Relaxed structures: Sb

Biaxial strain was applied to pure Sb in the (0001) plane. Positive strain is tensile. The atoms and the rest of the lattice relaxed, so that the only stress is the imposed one.

Sb (R-3m), relaxed in SCAN (VASP):
{"group": "R-3m", "cell": {"a": 4.346, "c": 11.008}, "sites": [["Sb", "6c", 0, 0, 0.2627]]}

Sb (R-3m), -2% biaxial strain in the (0001) plane, relaxed in SCAN (VASP):
{"group": "R-3m", "cell": {"a": 4.259, "c": 11.243}, "sites": [["Sb", "6c", 0, 0, 0.2623]]}

Sb (R-3m), -2% biaxial strain in the (0001) plane, relaxed in PBE+D3 (CP2K):
{"group": "R-3m", "cell": {"a": 4.288, "c": 11.61}, "sites": [["Sb", "6c", 0, 0, 0.2658]]}

Sb (R-3m), -1% biaxial strain in the (0001) plane, relaxed in SCAN (VASP):
{"group": "R-3m", "cell": {"a": 4.302, "c": 11.116}, "sites": [["Sb", "6c", 0, 0, 0.2626]]}

Sb (R-3m), -1% biaxial strain in the (0001) plane, relaxed in PBE+D3 (CP2K):
{"group": "R-3m", "cell": {"a": 4.331, "c": 11.481}, "sites": [["Sb", "6c", 0, 0, 0.2659]]}

Sb (R-3m), +1% biaxial strain in the (0001) plane, relaxed in SCAN (VASP):
{"group": "R-3m", "cell": {"a": 4.389, "c": 10.898}, "sites": [["Sb", "6c", 0, 0, 0.2626]]}

Sb (R-3m), +1% biaxial strain in the (0001) plane, relaxed in PBE+D3 (CP2K):
{"group": "R-3m", "cell": {"a": 4.419, "c": 11.256}, "sites": [["Sb", "6c", 0, 0, 0.2661]]}

Sb (R-3m), +2% biaxial strain in the (0001) plane, relaxed in SCAN (VASP):
{"group": "R-3m", "cell": {"a": 4.433, "c": 10.79}, "sites": [["Sb", "6c", 0, 0, 0.2626]]}

Sb (R-3m), +2% biaxial strain in the (0001) plane, relaxed in PBE+D3 (CP2K):
{"group": "R-3m", "cell": {"a": 4.463, "c": 11.151}, "sites": [["Sb", "6c", 0, 0, 0.2662]]}

Sb (R-3m), +2% biaxial strain in the (0001) plane, other dimensions held, relaxed in SCAN (VASP):
{"group": "R-3m", "cell": {"a": 4.433, "c": 11.006}, "sites": [["Sb", "6c", 0, 0, 0.264]]}

Sb (R-3m), +2% biaxial strain in the (0001) plane, other dimensions held, relaxed in PBE+D3 (CP2K):
{"group": "R-3m", "cell": {"a": 4.463, "c": 11.365}, "sites": [["Sb", "6c", 0, 0, 0.2673]]}
